Relaxed structures: Ba4PtP

The outermost plane of Pt on both faces of a (001) film of Ba4PtP was replaced by Rh, Pd or Au. The film has 18 atoms in its cell. They relaxed, at the in-plane lattice that an earlier step gave it.

A (001) film of Ba4PtP, about 10 Å thick (on the ordered crystal's own axes), relaxed in PBEsol:
18
Lattice="9.1385 0 0 -4.5693 9.2195 0 0 0 19.3686" pbc="T T F"
Ba 1.121 3.181 6.311
Ba 5.647 3.224 6.376
P 3.409 1.212 6.486
Pt 7.97 1.268 6.64
Ba -3.46 8.349 6.561
Ba 1.145 8.372 6.595
Ba 3.3 0.948 9.669
Ba 7.983 0.948 9.699
Ba -1.199 5.944 9.66
Ba 3.343 5.944 9.708
Pt -3.497 7.948 9.684
P 1.072 8.027 9.684
Pt 3.312 1.268 12.729
Ba -3.535 8.349 12.807
Ba 0.999 8.372 12.773
P 7.874 1.212 12.882
Ba 5.636 3.224 12.992
Ba 1.023 3.181 13.058

A (001) film of Ba4PtP, about 10 Å thick (on the ordered crystal's own axes), with Rh for the outermost Pt, spin-polarized, relaxed in PBEsol:
18
Lattice="9.1385 0 0 -4.5693 9.2195 0 0 0 19.7468" pbc="T T F"
Ba 0.996 3.096 6.54
Ba 5.744 3.159 6.615
P 3.4 1.223 6.712
Ba -3.482 8.392 6.768
Ba 1.161 8.435 6.799
Rh 7.992 1.358 6.976
Ba -1.192 5.931 9.845
Ba 3.309 0.941 9.882
Ba 7.973 0.941 9.865
Ba 3.336 5.931 9.901
Pt -3.497 7.899 9.873
P 1.072 7.998 9.873
Rh 3.291 1.358 12.771
Ba 0.983 8.435 12.947
P 7.882 1.223 13.034
Ba -3.513 8.392 12.979
Ba 5.538 3.159 13.131
Ba 1.148 3.096 13.207

A (001) film of Ba4PtP, about 10 Å thick (on the ordered crystal's own axes), with Pd for the outermost Pt, relaxed in PBEsol:
18
Lattice="9.1385 0 0 -4.5693 9.2195 0 0 0 19.7468" pbc="T T F"
Ba 1.156 3.203 6.486
Ba 5.617 3.247 6.564
P 3.413 1.212 6.683
Ba -3.422 8.317 6.748
Pd 7.983 1.274 6.789
Ba 1.118 8.345 6.783
Ba 3.295 0.948 9.857
Ba 7.987 0.948 9.89
Ba -1.196 5.941 9.854
Ba 3.339 5.941 9.892
Pt -3.497 7.952 9.873
P 1.072 8.042 9.873
Pd 3.299 1.274 12.958
Ba -3.572 8.317 12.998
Ba 1.026 8.345 12.964
P 7.87 1.212 13.064
Ba 5.666 3.247 13.182
Ba 0.988 3.203 13.261

A (001) film of Ba4PtP, about 10 Å thick (on the ordered crystal's own axes), with Au for the outermost Pt, relaxed in PBEsol:
18
Lattice="9.1385 0 0 -4.5693 9.2195 0 0 0 19.7468" pbc="T T F"
Ba 1.25 3.274 6.463
Ba 5.541 3.337 6.529
P 3.435 1.212 6.682
Au 7.967 1.267 6.706
Ba -3.359 8.261 6.76
Ba 1.069 8.261 6.777
Ba 3.3 0.95 9.828
Ba 7.982 0.95 9.919
Ba -1.208 5.929 9.853
Ba 3.351 5.929 9.894
Pt -3.497 7.968 9.873
P 1.072 8.021 9.873
Au 3.316 1.267 13.04
Ba -3.636 8.261 12.987
Ba 1.075 8.261 12.97
P 7.847 1.212 13.064
Ba 5.741 3.337 13.218
Ba 0.894 3.274 13.284
